Relaxed structures: ZrWMo2S8

One point defect at a time was put into ZrWMo2S8: S vacancy (site 2 of 4); S vacancy (site 4 of 4); Mo vacancy. The perfect cell has 36 atoms. Its lattice was held, and the atoms relaxed.

ZrWMo2S8 (P-6m2), relaxed in r2SCAN+rVV10:
{"group": "P-6m2", "cell": {"a": 3.265, "c": 24.808}, "sites": [["Mo", "2h", "1/3", "2/3", 0.2477], ["S", "2h", "1/3", "2/3", 0.0617], ["S", "2h", "1/3", "2/3", 0.4334], ["S", "2i", "2/3", "1/3", 0.1862], ["S", "2i", "2/3", "1/3", 0.3093], ["W", "1e", "2/3", "1/3", 0], ["Zr", "1f", "2/3", "1/3", 0.5]]}

A neutral S vacancy (site 2 of 4) in ZrWMo2S8 (P-6m2), 36-atom cell, relaxed in r2SCAN+rVV10:
{"group": "P31m", "cell": {"a": 5.654, "c": 24.808}, "sites": [["Mo", "1a", 0, 0, 0.2476], ["Mo", "1a", 0, 0, 0.7529], ["Mo", "2b", "1/3", "2/3", 0.2476], ["Mo", "2b", "1/3", "2/3", 0.7529], ["S", "1a", 0, 0, 0.0591], ["S", "1a", 0, 0, 0.4336], ["S", "1a", 0, 0, 0.5668], ["S", "2b", "1/3", "2/3", 0.0615], ["S", "2b", "1/3", "2/3", 0.4336], ["S", "2b", "1/3", "2/3", 0.5668], ["S", "2b", "1/3", "2/3", 0.9381], ["S", "3c", 0, 0.3331, 0.8144], ["S", "3c", 0, 0.3331, 0.1861], ["S", "3c", 0, 0.3334, 0.6913], ["S", "3c", 0, 0.3334, 0.3092], ["W", "3c", 0, 0.3331, 0.9994], ["Zr", "3c", 0, "1/3", 0.5002]]}

A neutral S vacancy (site 2 of 4) in ZrWMo2S8 (P-6m2), 36-atom cell, relaxed in rVV10:
{"group": "P31m", "cell": {"a": 5.728, "c": 24.751}, "sites": [["Mo", "1a", 0, 0, 0.247], ["Mo", "1a", 0, 0, 0.7524], ["Mo", "2b", "1/3", "2/3", 0.247], ["Mo", "2b", "1/3", "2/3", 0.7525], ["S", "1a", 0, 0, 0.4324], ["S", "1a", 0, 0, 0.5671], ["S", "1a", 0, 0, 0.9401], ["S", "2b", "1/3", "2/3", 0.0632], ["S", "2b", "1/3", "2/3", 0.4324], ["S", "2b", "1/3", "2/3", 0.5671], ["S", "2b", "1/3", "2/3", 0.9377], ["S", "3c", 0, 0.6666, 0.6899], ["S", "3c", 0, 0.6667, 0.3096], ["S", "3c", 0, 0.6669, 0.1845], ["S", "3c", 0, 0.667, 0.8149], ["W", "3c", 0, 0.6669, 0.0008], ["Zr", "3c", 0, 0.6667, 0.4998]]}

A neutral S vacancy (site 4 of 4) in ZrWMo2S8 (P-6m2), 36-atom cell, relaxed in r2SCAN+rVV10:
{"group": "P31m", "cell": {"a": 5.654, "c": 24.808}, "sites": [["Mo", "1a", 0, 0, 0.2479], ["Mo", "1a", 0, 0, 0.7516], ["Mo", "2b", "1/3", "2/3", 0.2482], ["Mo", "2b", "1/3", "2/3", 0.7515], ["S", "1a", 0, 0, 0.0615], ["S", "1a", 0, 0, 0.5699], ["S", "1a", 0, 0, 0.938], ["S", "2b", "1/3", "2/3", 0.0615], ["S", "2b", "1/3", "2/3", 0.4333], ["S", "2b", "1/3", "2/3", 0.5664], ["S", "2b", "1/3", "2/3", 0.938], ["S", "3c", 0, 0.3326, 0.3097], ["S", "3c", 0, 0.3329, 0.69], ["S", "3c", 0, 0.3335, 0.8131], ["S", "3c", 0, 0.3337, 0.1865], ["W", "3c", 0, "1/3", 0.9997], ["Zr", "3c", 0, 0.3295, 0.5012]]}

A neutral S vacancy (site 4 of 4) in ZrWMo2S8 (P-6m2), 36-atom cell, relaxed in rVV10:
{"group": "P31m", "cell": {"a": 5.728, "c": 24.751}, "sites": [["Mo", "1a", 0, 0, 0.2485], ["Mo", "1a", 0, 0, 0.7519], ["Mo", "2b", "1/3", "2/3", 0.2487], ["Mo", "2b", "1/3", "2/3", 0.7516], ["S", "1a", 0, 0, 0.0629], ["S", "1a", 0, 0, 0.4309], ["S", "1a", 0, 0, 0.9374], ["S", "2b", "1/3", "2/3", 0.0629], ["S", "2b", "1/3", "2/3", 0.4325], ["S", "2b", "1/3", "2/3", 0.5681], ["S", "2b", "1/3", "2/3", 0.9374], ["S", "3c", 0, 0.6663, 0.8142], ["S", "3c", 0, 0.6663, 0.1861], ["S", "3c", 0, 0.6674, 0.3111], ["S", "3c", 0, 0.6675, 0.6891], ["W", "3c", 0, "2/3", 0.0002], ["Zr", "3c", 0, 0.6666, 0.499]]}

A neutral Mo vacancy in ZrWMo2S8 (P-6m2), 36-atom cell, relaxed in r2SCAN+rVV10:
35
Lattice="0 5.6543 0 4.8968 2.8272 0 0 0 -24.8077" pbc="T T T"
W 1.627 0.943 -24.787
W 3.259 3.769 -24.787
W 4.891 6.597 -24.787
S 3.259 1.885 -23.254
S 1.627 4.712 -23.259
S 4.891 4.712 -23.252
S 3.139 3.786 -20.15
S 0.069 3.865 -20.15
S 1.672 6.485 -20.15
Mo 3.259 1.885 -18.996
Mo 1.627 4.712 -18.332
S 3.208 3.653 -17.176
S 1.753 6.611 -17.176
S 4.816 6.699 -17.176
S 3.259 1.885 -14.076
S 1.627 4.712 -14.08
S 4.891 4.712 -14.084
Zr 1.626 0.942 -12.428
Zr 3.259 3.77 -12.428
Zr 4.892 6.597 -12.428
S 3.259 1.885 -10.775
S 1.627 4.712 -10.775
S 4.891 4.712 -10.777
S 1.627 0.943 -7.678
S 3.259 3.77 -7.678
S 4.891 6.597 -7.678
Mo 3.259 1.885 -6.149
Mo 1.627 4.712 -6.149
Mo 4.891 4.712 -6.149
S 1.627 0.942 -4.623
S 3.259 3.77 -4.623
S 4.891 6.597 -4.623
S 3.259 1.885 -1.51
S 1.627 4.712 -1.511
S 4.891 4.712 -1.509

A neutral Mo vacancy in ZrWMo2S8 (P-6m2), 36-atom cell, relaxed in rVV10:
35
Lattice="0 5.7279 0 4.9605 2.864 0 0 0 -24.7506" pbc="T T T"
W 1.648 0.955 -24.735
W 3.302 3.819 -24.735
W 4.955 6.683 -24.735
S 3.301 1.909 -23.181
S 1.648 4.773 -23.185
S 4.955 4.773 -23.177
S 3.189 3.839 -20.122
S 0.069 3.906 -20.122
S 1.686 6.575 -20.122
Mo 3.301 1.909 -18.963
Mo 1.648 4.773 -18.274
S 3.255 3.705 -17.113
S 1.77 6.699 -17.113
S 4.88 6.78 -17.113
S 3.301 1.909 -14.058
S 1.648 4.773 -14.06
S 4.955 4.773 -14.067
Zr 1.647 0.954 -12.395
Zr 3.301 3.819 -12.395
Zr 4.956 6.682 -12.395
S 3.301 1.909 -10.726
S 1.648 4.773 -10.725
S 4.955 4.773 -10.728
S 1.648 0.955 -7.686
S 3.302 3.819 -7.686
S 4.955 6.683 -7.686
Mo 3.301 1.909 -6.137
Mo 1.648 4.773 -6.137
Mo 4.955 4.773 -6.137
S 1.648 0.955 -4.591
S 3.301 3.819 -4.591
S 4.955 6.683 -4.591
S 3.301 1.909 -1.537
S 1.648 4.773 -1.538
S 4.955 4.773 -1.536
